Relaxed structures: AgAl7

In AgAl7, every Ag atom was replaced by Cu, Ru or Pt. Each began in the structure of AgAl7, and the atoms and the lattice relaxed within its symmetry.

AgAl7 (P-1), relaxed in PBEsol:
{"group": "P-1", "cell": {"a": 4.904, "b": 4.971, "c": 5.668, "alpha": 90.02, "beta": 106.69, "gamma": 99.7}, "sites": [["Ag", "1a", 0, 0, 0], ["Al", "1b", 0, 0, 0.5], ["Al", "2i", 0.0021, 0.5012, 0.7475], ["Al", "2i", 0.4977, 0.2534, 0.3751], ["Al", "2i", 0.4996, 0.75, 0.1257]]}

CuAl7 (P-1), relaxed in r2SCAN:
{"group": "P-1", "cell": {"a": 4.807, "b": 4.872, "c": 5.564, "alpha": 89.86, "beta": 73.04, "gamma": 80.22}, "sites": [["Al", "1b", 0, 0, 0.5], ["Al", "2i", 0.0029, 0.5025, 0.2469], ["Al", "2i", 0.4886, 0.7488, 0.6314], ["Al", "2i", 0.4998, 0.7572, 0.1237], ["Cu", "1a", 0, 0, 0]]}

CuAl7 (P-1), relaxed in PBEsol:
{"group": "P-1", "cell": {"a": 4.814, "b": 4.892, "c": 5.577, "alpha": 89.87, "beta": 73.07, "gamma": 80.19}, "sites": [["Al", "1b", 0, 0, 0.5], ["Al", "2i", 0.0032, 0.5031, 0.2464], ["Al", "2i", 0.4872, 0.7491, 0.6324], ["Al", "2i", 0.4998, 0.2418, 0.8763], ["Cu", "1a", 0, 0, 0]]}

RuAl7 (P-1), relaxed in PBEsol:
{"group": "P-1", "cell": {"a": 4.752, "b": 4.898, "c": 5.505, "alpha": 106.94, "beta": 90.95, "gamma": 99.26}, "sites": [["Al", "1b", 0, 0, 0.5], ["Al", "2i", 0.2371, 0.4959, 0.874], ["Al", "2i", 0.2517, 0.4747, 0.365], ["Al", "2i", 0.4989, 0.0101, 0.7593], ["Ru", "1a", 0, 0, 0]]}

PtAl7 (P-1), relaxed in PBEsol:
{"group": "P-1", "cell": {"a": 4.798, "b": 4.852, "c": 5.624, "alpha": 89.37, "beta": 73.21, "gamma": 80.49}, "sites": [["Al", "1b", 0, 0, 0.5], ["Al", "2i", 0.0075, 0.5013, 0.2481], ["Al", "2i", 0.4852, 0.7455, 0.6309], ["Al", "2i", 0.4999, 0.2435, 0.8738], ["Pt", "1a", 0, 0, 0]]}

CuAl7 (P-1), held on the lattice of AgAl7, relaxed in r2SCAN:
{"group": "P-1", "cell": {"a": 4.899, "b": 4.956, "c": 5.658, "alpha": 89.99, "beta": 73.27, "gamma": 80.4}, "sites": [["Al", "1b", 0, 0, 0.5], ["Al", "2i", 0.0029, 0.5024, 0.2465], ["Al", "2i", 0.4882, 0.7489, 0.6317], ["Al", "2i", 0.4998, 0.7577, 0.1236], ["Cu", "1a", 0, 0, 0]]}

CuAl7 (P-1), held on the lattice of AgAl7, relaxed in PBEsol:
{"group": "P-1", "cell": {"a": 4.903, "b": 4.971, "c": 5.668, "alpha": 90.0, "beta": 106.71, "gamma": 99.69}, "sites": [["Al", "1b", 0, 0, 0.5], ["Al", "2i", 0.0032, 0.497, 0.754], ["Al", "2i", 0.4864, 0.2508, 0.3672], ["Al", "2i", 0.4998, 0.7587, 0.1235], ["Cu", "1a", 0, 0, 0]]}
